Relaxed structures: AlBAs2

Films of AlBAs2 with (11-20) faces were cut to different thicknesses. Each has the bulk's composition, and bare surfaces. Indices refer to the conventional cell of the ordered crystal (R3m). On the cubic axes of the simpler crystal in which B and Al aren't told apart, (11-20) is of the type {110}. The in-plane lattice was held at the bulk's, and all atoms relaxed.

AlBAs2 (R3m), relaxed in PBE (GPAW):
{"group": "R3m", "cell": {"a": 3.718, "c": 18.741}, "sites": [["Al", "3a", 0, 0, 0.0009], ["As", "3a", 0, 0, 0.1336], ["As", "3a", 0, 0, 0.6134], ["B", "3a", 0, 0, 0.502]]}

The (11-20) surface of AlBAs2 (R3m), 3.7 Å film, relaxed in PBE (GPAW):
8
Lattice="6.6054 0 0 -2.0931 6.0906 0 0 0 14.8591" pbc="T T F"
As -0.627 5.329 6.084
As 3.327 2.046 6.682
B 3.077 0.035 7.086
Al 5.422 3.249 7.265
Al 6.468 0.204 7.595
B 2.03 3.081 7.773
As 2.281 5.091 8.178
As 0.42 2.283 8.775

The (11-20) surface of AlBAs2 (R3m), 5.6 Å film, relaxed in PBE (GPAW):
12
Lattice="6.6054 0 0 -2.0931 6.0906 0 0 0 16.7183" pbc="T T F"
As -0.715 5.509 6.106
As 3.168 2.127 6.586
Al 5.406 3.205 6.778
B 3.059 0.093 7.086
As 0.346 2.22 8.359
B 2.287 2.964 8.359
As 2.256 5.144 8.359
Al -1.825 5.871 8.359
B 3.059 0.093 9.632
Al 5.406 3.205 9.94
As 3.168 2.127 10.133
As -0.715 5.509 10.612

The (11-20) surface of AlBAs2 (R3m), 7.4 Å film, relaxed in PBE (GPAW):
16
Lattice="6.6054 0 0 -2.0931 6.0906 0 0 0 18.5774" pbc="T T F"
As -0.7 5.484 5.996
As 3.144 2.149 6.653
Al 5.385 3.237 6.869
B 3.045 0.071 7.025
Al -1.979 5.989 8.086
B 2.28 2.997 8.436
As 2.215 5.2 8.356
As 0.31 2.281 8.452
As -0.736 5.326 10.126
B 1.234 6.043 10.141
As 3.262 2.155 10.222
Al -0.933 2.944 10.492
B 1.999 3.116 11.553
Al 6.431 0.192 11.709
As 2.097 5.194 11.925
As 0.346 2.439 12.581

The (11-20) surface of AlBAs2 (R3m), 9.3 Å film, relaxed in PBE (GPAW):
20
Lattice="6.6054 0 0 -2.0931 6.0906 0 0 0 20.4365" pbc="T T F"
As -0.711 5.537 6.031
As 3.146 2.155 6.65
Al 5.368 3.263 6.794
B 3.04 0.09 7.073
Al -1.983 5.996 8.161
As 0.316 2.294 8.303
As 2.2 5.197 8.429
B 2.273 2.979 8.453
As 3.204 2.193 10.218
Al 5.575 2.943 10.218
As -0.789 5.357 10.218
B 1.218 6.049 10.218
B 2.273 2.979 11.984
As 2.2 5.197 12.007
As 0.316 2.294 12.133
Al -1.983 5.996 12.275
B 3.04 0.09 13.363
Al 5.368 3.263 13.643
As 3.146 2.155 13.786
As -0.711 5.537 14.405
